Relaxed structures: Ba2CoAgN

In Ba2CoAgN, one Co atom in 6 was replaced by Fe or Zn. All runs used one cell of 30 atoms, in which the atoms and the lattice relaxed.

Fe substituting for Co in Ba2CoAgN (P4/mmm), 1 in 6, spin-polarized, relaxed in r2SCAN (doubtful):
{"group": "I4/mmm", "cell": {"a": 8.234, "c": 21.555}, "sites": [["Ag", "4c", 0, 0.5, 0], ["Ag", "8g", 0, 0.5, 0.1673], ["Ba", "8f", 0.25, 0.25, 0.25], ["Ba", "16m", 0.249, 0.249, 0.416], ["Co", "2b", 0, 0, 0.5], ["Co", "4e", 0, 0, 0.1678], ["Co", "4e", 0, 0, 0.3338], ["Fe", "2a", 0, 0, 0], ["N", "4e", 0, 0, 0.0849], ["N", "4e", 0, 0, 0.2509], ["N", "4e", 0, 0, 0.417]]}

Fe substituting for Co in Ba2CoAgN (P4/mmm), 1 in 6, spin-polarized, relaxed in PBEsol (doubtful):
{"group": "I4/mmm", "cell": {"a": 8.06, "c": 21.13}, "sites": [["Ag", "4c", 0, 0.5, 0], ["Ag", "8g", 0, 0.5, 0.167], ["Ba", "8f", 0.25, 0.25, 0.25], ["Ba", "16m", 0.2495, 0.2495, 0.0834], ["Co", "2b", 0, 0, 0.5], ["Co", "4e", 0, 0, 0.1676], ["Co", "4e", 0, 0, 0.3338], ["Fe", "2a", 0, 0, 0], ["N", "4e", 0, 0, 0.0836], ["N", "4e", 0, 0, 0.2509], ["N", "4e", 0, 0, 0.4169]]}

Zn substituting for Co in Ba2CoAgN (P4/mmm), 1 in 6, relaxed in r2SCAN:
{"group": "I4/mmm", "cell": {"a": 8.221, "c": 21.378}, "sites": [["Ag", "4c", 0, 0.5, 0], ["Ag", "8g", 0, 0.5, 0.1684], ["Ba", "8f", 0.25, 0.25, 0.25], ["Ba", "16m", 0.2461, 0.2461, 0.4151], ["Co", "2b", 0, 0, 0.5], ["Co", "4e", 0, 0, 0.1704], ["Co", "4e", 0, 0, 0.3341], ["N", "4e", 0, 0, 0.0878], ["N", "4e", 0, 0, 0.2526], ["N", "4e", 0, 0, 0.4169], ["Zn", "2a", 0, 0, 0]]}

Zn substituting for Co in Ba2CoAgN (P4/mmm), 1 in 6, relaxed in PBEsol:
{"group": "I4/mmm", "cell": {"a": 8.08, "c": 21.251}, "sites": [["Ag", "4c", 0, 0.5, 0], ["Ag", "8g", 0, 0.5, 0.1685], ["Ba", "8f", 0.25, 0.25, 0.25], ["Ba", "16m", 0.2462, 0.2462, 0.415], ["Co", "2b", 0, 0, 0.5], ["Co", "4e", 0, 0, 0.1701], ["Co", "4e", 0, 0, 0.334], ["N", "4e", 0, 0, 0.0874], ["N", "4e", 0, 0, 0.2523], ["N", "4e", 0, 0, 0.4169], ["Zn", "2a", 0, 0, 0]]}
